Relaxed structures: W2MoS9

Hydrostatic pressure was applied to W2MoS9. The atoms and the lattice relaxed at each pressure.

W2MoS9 (Cmmm), at 1.5 GPa, relaxed in PBE (VASP):
{"group": "Cmmm", "cell": {"a": 9.047, "b": 15.665, "c": 4.648}, "sites": [["Mo", "2b", 0, 0.5, 0], ["S", "2c", 0, 0.5, 0.5], ["S", "4f", 0.25, 0.25, 0.5], ["S", "4i", 0, 0.2092, 0], ["S", "8p", 0.1818, 0.3934, 0], ["W", "4e", 0.25, 0.25, 0]]}

W2MoS9 (Cmmm), at 3 GPa, relaxed in PBE (VASP):
{"group": "Cmmm", "cell": {"a": 8.985, "b": 15.555, "c": 4.622}, "sites": [["Mo", "2b", 0, 0.5, 0], ["S", "2c", 0, 0.5, 0.5], ["S", "4f", 0.25, 0.25, 0.5], ["S", "4i", 0, 0.2077, 0], ["S", "8p", 0.1837, 0.3941, 0], ["W", "4e", 0.25, 0.25, 0]]}

W2MoS9 (Cmmm), at 4.5 GPa, relaxed in PBE (VASP):
{"group": "Cmmm", "cell": {"a": 8.925, "b": 15.452, "c": 4.598}, "sites": [["Mo", "2b", 0, 0.5, 0], ["S", "2c", 0, 0.5, 0.5], ["S", "4f", 0.25, 0.25, 0.5], ["S", "4i", 0, 0.2062, 0], ["S", "8p", 0.1856, 0.3948, 0], ["W", "4e", 0.25, 0.25, 0]]}
